Relaxed structures: SiGe

A uniaxial stress strained SiGe along [010]. Positive strain is tensile. Indices refer to the conventional cell of the ordered crystal (Pm). On the hexagonal axes of the simpler crystal in which Si and Ge aren't told apart, [010] is of the type <11-20>. The atoms and the rest of the lattice relaxed, so that the only stress is the imposed one.

SiGe (Pm), -1.6% uniaxial strain along [010], relaxed in PBE (GPAW):
{"group": "Pm", "cell": {"a": 6.534, "b": 3.888, "c": 6.873, "beta": 90.03}, "sites": [["Ge", "1a", 0.435, 0, 0.8325], ["Ge", "1a", 0.9336, 0, 0.1602], ["Ge", "1b", 0.062, 0.5, 0.3395], ["Ge", "1b", 0.4428, 0.5, 0.3362], ["Si", "1a", 0.0602, 0, 0.8289], ["Si", "1a", 0.5617, 0, 0.164], ["Si", "1b", 0.5695, 0.5, 0.6677], ["Si", "1b", 0.935, 0.5, 0.671]]}

SiGe (Pm), -0.8% uniaxial strain along [010], relaxed in PBE (GPAW):
{"group": "Pm", "cell": {"a": 6.528, "b": 3.92, "c": 6.86, "beta": 90.03}, "sites": [["Ge", "1a", 0.4353, 0, 0.832], ["Ge", "1a", 0.9338, 0, 0.1608], ["Ge", "1b", 0.0618, 0.5, 0.3391], ["Ge", "1b", 0.4431, 0.5, 0.3357], ["Si", "1a", 0.06, 0, 0.8285], ["Si", "1a", 0.5615, 0, 0.1644], ["Si", "1b", 0.5693, 0.5, 0.6681], ["Si", "1b", 0.9353, 0.5, 0.6715]]}

SiGe (Pm), +0.8% uniaxial strain along [010], relaxed in PBE (GPAW):
{"group": "Pm", "cell": {"a": 6.517, "b": 3.983, "c": 6.833, "beta": 90.03}, "sites": [["Ge", "1a", 0.4358, 0, 0.831], ["Ge", "1a", 0.9343, 0, 0.1618], ["Ge", "1b", 0.0612, 0.5, 0.3382], ["Ge", "1b", 0.4437, 0.5, 0.3347], ["Si", "1a", 0.0594, 0, 0.8276], ["Si", "1a", 0.561, 0, 0.1653], ["Si", "1b", 0.5688, 0.5, 0.669], ["Si", "1b", 0.9357, 0.5, 0.6725]]}

SiGe (Pm), +1.6% uniaxial strain along [010], relaxed in PBE (GPAW):
{"group": "Pm", "cell": {"a": 6.511, "b": 4.014, "c": 6.82, "beta": 90.02}, "sites": [["Ge", "1a", 0.436, 0, 0.8305], ["Ge", "1a", 0.9346, 0, 0.1623], ["Ge", "1b", 0.0609, 0.5, 0.3377], ["Ge", "1b", 0.4439, 0.5, 0.3342], ["Si", "1a", 0.0592, 0, 0.8272], ["Si", "1a", 0.5607, 0, 0.1657], ["Si", "1b", 0.5686, 0.5, 0.6695], ["Si", "1b", 0.936, 0.5, 0.673]]}

SiGe (Pm), +1.6% uniaxial strain along [010], other dimensions held, relaxed in PBE (GPAW):
{"group": "Pm", "cell": {"a": 6.521, "b": 4.014, "c": 6.845, "beta": 90.03}, "sites": [["Ge", "1a", 0.4361, 0, 0.8307], ["Ge", "1a", 0.9346, 0, 0.1621], ["Ge", "1b", 0.0609, 0.5, 0.3379], ["Ge", "1b", 0.444, 0.5, 0.3344], ["Si", "1a", 0.0592, 0, 0.8273], ["Si", "1a", 0.5607, 0, 0.1656], ["Si", "1b", 0.5686, 0.5, 0.6693], ["Si", "1b", 0.936, 0.5, 0.6727]]}
